Monoclinic CrMn2As3 from first principles

The starting structure is Materials Project mp-1222085.

VASP relaxed the atoms and the lattice in PBE, with PBE PAW potentials (Cr_pv, Mn_pv, As), a 520 eV cutoff, Gaussian smearing of 0.1 eV and 5×8×2 k-points along the computed cell's own vectors. The spins are collinear and spin–orbit coupling is left out, so no moment has an orbital part. An atom's moment is the part within a sphere round it, so the atoms' moments needn't add up to the cell's. In a test, such moments on V to Ni lay typically 0.2 to 0.4 μB from measured ordered moments. In a test, a search of spin orders like the one below ended with antiparallel spins for three in four known antiferromagnets, and with parallel ones for seven in eight ferromagnets.

Computing times, on virtual CPUs of a shared server
Method | k-points | Work | Runs | Total CPU time
PBE (VASP) | 5×8×2 | 1 cell of 24 atoms, relaxed | 5 | 23 h
A total includes any relaxation, mostly from another method's geometry, and further runs for band edges, spin states, other properties or references, whose cells and meshes can differ.

The PBE formation energy is against the pure elements, each relaxed by the same method, and has no fitted corrections. In a test on known compounds, such values lay typically 0.05 eV per atom from measured enthalpies, and over 0.18 in one case of ten. It doesn't show whether the crystal is stable against other compounds.

Property | Method and value
Net spin moment of the 24-atom cell | PBE gives 22.16 μB
Formation energy | PBE gives −0.232 eV/atom
Volume | PBE gives 14.60 Å³ per atom

In PBE the state given has parallel spins, and no gap or one of under 0.1 eV. Its spins started with sizes of 3 μB on Cr and 4 μB on Mn. The crystal was first relaxed from a start with parallel spins, and two other patterns of signs were then tried at that geometry. The first state is the one given. The nearest other had antiparallel spins that don't cancel, with a net moment of 16.32 μB for this cell, and lay 11 meV per atom of Cr or Mn above it. An order that wasn't tried may lie lower. The relaxation kept the symmetry of the atoms and their starting spins. Any distortions of under 0.02 Å were then averaged out.

The crystal is monoclinic (Pm). Its 24-atom cell in fractional coordinates:
a, b, c = 5.565, 3.446, 18.272 Å; α, β, γ = 90°, 90.06°, 90°
Cr 0.5034 0.5 0.2319
Cr 0.5037 0.5 0.5655
Cr 0.5032 0.5 0.8977
Cr 0.0039 0.5 0.2681
Mn 0.003 0.5 0.6033
Mn 0.002 0.5 0.9349
Mn 0.4962 0 0.1008
Mn 0.4985 0 0.4355
Mn 0.4969 0 0.7687
Mn 0.9961 0 0.0633
Mn 0.9976 0 0.4002
Mn 0.997 0 0.7312
As 0.6969 0.5 0.0263
As 0.701 0.5 0.3611
As 0.6978 0.5 0.6943
As 0.1999 0.5 0.139
As 0.1993 0.5 0.4734
As 0.1989 0.5 0.8057
As 0.2994 0 0.3075
As 0.3004 0 0.6399
As 0.2995 0 0.9719
As 0.7983 0 0.1931
As 0.8041 0 0.5273
As 0.8029 0 0.8596

Spin moments in μB, in the same order of atoms:
PBE: 1.85 1.76 1.77 1.88 2.06 1.96 2.03 2.16 2.02 2.24 1.88 1.98 −0.12 −0.12 −0.12 −0.12 −0.12 −0.12 −0.12 −0.12 −0.12 −0.12 −0.12 −0.12